Relaxed structures: GeHf3O8

One point defect at a time was put into GeHf3O8: O vacancy (site 2 of 4); O vacancy (site 4 of 4); Hf vacancy (site 1 of 2). The perfect cell has 24 atoms. Its lattice was held, and the atoms relaxed.

A neutral O vacancy (site 2 of 4) in GeHf3O8 (C2), 24-atom cell, relaxed in PBE:
23
Lattice="-8.7687 0 0.0006 0 -8.7687 0 4.3841 4.3844 8.7733" pbc="T T T"
Hf -4.368 -2.175 0.011
O -7.767 -7.774 1.056
O -1.198 -5.574 1.055
O -3.258 -3.273 1.192
O -5.466 -1.065 1.191
Hf -2.156 -4.419 2.323
Hf -6.611 0.036 2.323
O -3.345 -5.541 3.395
O -0.917 -3.329 3.413
O 1.036 -1.153 3.395
O -5.521 1.275 3.413
Ge -4.401 -6.54 4.407
Ge 0.037 -2.209 4.406
O -1.058 -1.182 5.348
O -3.374 1.134 5.348
O -5.307 -5.449 5.48
O 1.128 -3.115 5.48
Hf -2.218 -0.026 6.429
Hf 2.275 -4.301 6.528
O -3.378 -1.185 7.514
O -1.113 1.08 7.623
O 1.183 3.376 7.703
Hf 4.276 -2.3 8.658

A neutral O vacancy (site 4 of 4) in GeHf3O8 (C2), 24-atom cell, relaxed in PBE:
23
Lattice="-8.7687 0 0.0006 0 -8.7687 0 4.3841 4.3844 8.7733" pbc="T T T"
Hf -8.729 -6.606 0.025
Hf -4.414 -2.153 0.024
O -1.133 -5.519 1.149
O -3.327 -3.325 1.149
O -7.533 -7.581 1.303
O -5.389 -0.956 1.303
Hf -2.221 -4.413 2.352
Hf -6.471 0.106 2.478
O -3.405 -5.597 3.349
O -1.004 -3.196 3.375
O 1.122 -1.07 3.482
Ge -4.586 1.991 4.145
Ge 0.019 -2.173 4.399
O -5.513 -5.641 5.269
O -3.45 1.064 5.269
O 1.076 -3.2 5.379
O -1.008 -1.116 5.379
Hf 2.237 -4.433 6.402
Hf -2.241 0.045 6.402
O 3.405 -3.406 7.62
O -3.295 -1.081 7.618
O -1.215 1.213 7.62
O 1.111 3.281 7.617

A neutral Hf vacancy (site 1 of 2) in GeHf3O8 (C2), 24-atom cell, spin-polarized, relaxed in PBE:
23
Lattice="-8.7687 0 0.0006 0 -8.7687 0 4.3841 4.3844 8.7733" pbc="T T T"
O -7.676 -7.636 1.044
O -1.02 -5.442 1.029
O -3.363 -3.328 1.029
O -5.478 -1.135 1.046
Hf -2.192 -4.385 2.249
Hf -6.578 -0.001 2.255
O -3.385 -5.52 3.284
O -1.001 -3.25 3.284
O 1.078 -1.221 3.281
O -5.465 1.222 3.28
Ge -4.417 -6.546 4.356
Ge 0.029 -2.222 4.357
O -5.495 -5.447 5.29
O 1.108 -3.32 5.291
O -0.873 -1.283 5.506
O -3.518 1.283 5.506
Hf 2.192 -4.384 6.485
O 3.43 -3.135 7.522
O 0.954 3.136 7.523
O -2.057 0.655 8.335
O -2.321 -0.652 8.355
Hf -4.193 -2.012 8.662
Hf -0.191 2.011 8.663
